Relaxed structures: Ca2Sn

In Ca2Sn, one Sn atom in 8 was replaced by Si, P or As. All runs used one cell of 24 atoms, in which the atoms and the lattice relaxed.

Si substituting for Sn in Ca2Sn (Fm-3m), 1 in 8, relaxed in r2SCAN:
{"group": "Fm-3m", "cell": {"a": 14.994}, "sites": [["Ca", "32f", 0.1225, 0.1225, 0.1225], ["Ca", "32f", 0.1255, 0.1255, 0.3745], ["Si", "4a", 0, 0, 0], ["Sn", "4b", 0, 0, 0.5], ["Sn", "24d", 0, 0.25, 0.25]]}

Si substituting for Sn in Ca2Sn (Fm-3m), 1 in 8, relaxed in PBEsol:
{"group": "Fm-3m", "cell": {"a": 14.848}, "sites": [["Ca", "32f", 0.1224, 0.1224, 0.1224], ["Ca", "32f", 0.1255, 0.1255, 0.3745], ["Si", "4a", 0, 0, 0], ["Sn", "4b", 0, 0, 0.5], ["Sn", "24d", 0, 0.25, 0.25]]}

P substituting for Sn in Ca2Sn (Fm-3m), 1 in 8, spin-polarized, relaxed in r2SCAN:
{"group": "Fm-3m", "cell": {"a": 14.916}, "sites": [["Ca", "32f", 0.1231, 0.1231, 0.1231], ["Ca", "32f", 0.1247, 0.1247, 0.3753], ["P", "4a", 0, 0, 0], ["Sn", "4b", 0, 0, 0.5], ["Sn", "24d", 0, 0.25, 0.25]]}

P substituting for Sn in Ca2Sn (Fm-3m), 1 in 8, spin-polarized, relaxed in PBEsol:
{"group": "Fm-3m", "cell": {"a": 14.772}, "sites": [["Ca", "32f", 0.1229, 0.1229, 0.1229], ["Ca", "32f", 0.1249, 0.1249, 0.3751], ["P", "4a", 0, 0, 0], ["Sn", "4b", 0, 0, 0.5], ["Sn", "24d", 0, 0.25, 0.25]]}

As substituting for Sn in Ca2Sn (Fm-3m), 1 in 8, spin-polarized, relaxed in r2SCAN:
{"group": "Fm-3m", "cell": {"a": 14.953}, "sites": [["As", "4a", 0, 0, 0], ["Ca", "32f", 0.1242, 0.1242, 0.1242], ["Ca", "32f", 0.1246, 0.1246, 0.3754], ["Sn", "4b", 0, 0, 0.5], ["Sn", "24d", 0, 0.25, 0.25]]}

As substituting for Sn in Ca2Sn (Fm-3m), 1 in 8, spin-polarized, relaxed in PBEsol:
{"group": "Fm-3m", "cell": {"a": 14.81}, "sites": [["As", "4a", 0, 0, 0], ["Ca", "32f", 0.1241, 0.1241, 0.1241], ["Ca", "32f", 0.1247, 0.1247, 0.3753], ["Sn", "4b", 0, 0, 0.5], ["Sn", "24d", 0, 0.25, 0.25]]}
